Relaxed structures: Sr2IrCoSi2

In Sr2IrCoSi2, every Ir atom was replaced by Pd or Pt. Each began in the structure of Sr2IrCoSi2, and the atoms and the lattice relaxed within its symmetry.

Sr2IrCoSi2 (P-4m2), relaxed in PBEsol (VASP):
{"group": "P-4m2", "cell": {"a": 3.976, "c": 8.634}, "sites": [["Co", "1a", 0, 0, 0], ["Ir", "1b", 0.5, 0.5, 0], ["Si", "2g", 0, 0.5, 0.8591], ["Sr", "2g", 0, 0.5, 0.309]]}

Sr2IrCoSi2 (P-4m2), relaxed in LDA (Quantum ESPRESSO):
{"group": "P-4m2", "cell": {"a": 3.943, "c": 8.395}, "sites": [["Co", "1a", 0, 0, 0], ["Ir", "1b", 0.5, 0.5, 0], ["Si", "2g", 0, 0.5, 0.8558], ["Sr", "2g", 0, 0.5, 0.3122]]}

Sr2IrCoSi2 (P-4m2), relaxed in MS-PBEl (VASP):
{"group": "P-4m2", "cell": {"a": 3.998, "c": 9.11}, "sites": [["Co", "1a", 0, 0, 0], ["Ir", "1b", 0.5, 0.5, 0], ["Si", "2g", 0, 0.5, 0.8676], ["Sr", "2g", 0, 0.5, 0.299]]}

Sr2IrCoSi2 (P-4m2), relaxed in HSE06 (VASP):
{"group": "P-4m2", "cell": {"a": 3.999, "c": 8.906}, "sites": [["Co", "1a", 0, 0, 0], ["Ir", "1b", 0.5, 0.5, 0], ["Si", "2g", 0, 0.5, 0.8682], ["Sr", "2g", 0, 0.5, 0.302]]}

Sr2IrCoSi2 (P-4m2), relaxed in optB88-vdW (SIESTA):
{"group": "P-4m2", "cell": {"a": 4.048, "c": 8.292}, "sites": [["Co", "1a", 0, 0, 0], ["Ir", "1b", 0.5, 0.5, 0], ["Si", "2g", 0, 0.5, 0.8503], ["Sr", "2g", 0, 0.5, 0.317]]}

Sr2PdCoSi2 (P-4m2), spin-polarized, relaxed in r2SCAN (VASP):
{"group": "P-4m2", "cell": {"a": 4.082, "c": 8.842}, "sites": [["Co", "1a", 0, 0, 0], ["Pd", "1b", 0.5, 0.5, 0], ["Si", "2g", 0, 0.5, 0.8649], ["Sr", "2g", 0, 0.5, 0.3009]]}

Sr2PdCoSi2 (P-4m2), spin-polarized, relaxed in MS-PBEl (VASP):
{"group": "P-4m2", "cell": {"a": 4.103, "c": 8.915}, "sites": [["Co", "1a", 0, 0, 0], ["Pd", "1b", 0.5, 0.5, 0], ["Si", "2g", 0, 0.5, 0.8664], ["Sr", "2g", 0, 0.5, 0.2975]]}

Sr2PtCoSi2 (P-4m2), relaxed in PBEsol (VASP):
{"group": "P-4m2", "cell": {"a": 3.927, "c": 8.795}, "sites": [["Co", "1a", 0, 0, 0], ["Pt", "1b", 0.5, 0.5, 0], ["Si", "2g", 0, 0.5, 0.8507], ["Sr", "2g", 0, 0.5, 0.3123]]}

Sr2PtCoSi2 (P-4m2), relaxed in LDA (Quantum ESPRESSO):
{"group": "P-4m2", "cell": {"a": 3.896, "c": 8.541}, "sites": [["Co", "1a", 0, 0, 0], ["Pt", "1b", 0.5, 0.5, 0], ["Si", "2g", 0, 0.5, 0.8474], ["Sr", "2g", 0, 0.5, 0.3159]]}

Sr2PtCoSi2 (P-4m2), relaxed in MS-PBEl (VASP):
{"group": "P-4m2", "cell": {"a": 3.949, "c": 9.297}, "sites": [["Co", "1a", 0, 0, 0], ["Pt", "1b", 0.5, 0.5, 0], ["Si", "2g", 0, 0.5, 0.8594], ["Sr", "2g", 0, 0.5, 0.3017]]}

Sr2PtCoSi2 (P-4m2), relaxed in HSE06 (VASP):
{"group": "P-4m2", "cell": {"a": 3.947, "c": 9.028}, "sites": [["Co", "1a", 0, 0, 0], ["Pt", "1b", 0.5, 0.5, 0], ["Si", "2g", 0, 0.5, 0.8573], ["Sr", "2g", 0, 0.5, 0.3063]]}

Sr2PtCoSi2 (P-4m2), relaxed in optB88-vdW (SIESTA) (doubtful: it relaxed to a cell whose proportions differ from the given one's by over 8%):
{"group": "P-4m2", "cell": {"a": 4.041, "c": 8.331}, "sites": [["Co", "1a", 0, 0, 0], ["Pt", "1b", 0.5, 0.5, 0], ["Si", "2g", 0, 0.5, 0.8408], ["Sr", "2g", 0, 0.5, 0.3195]]}
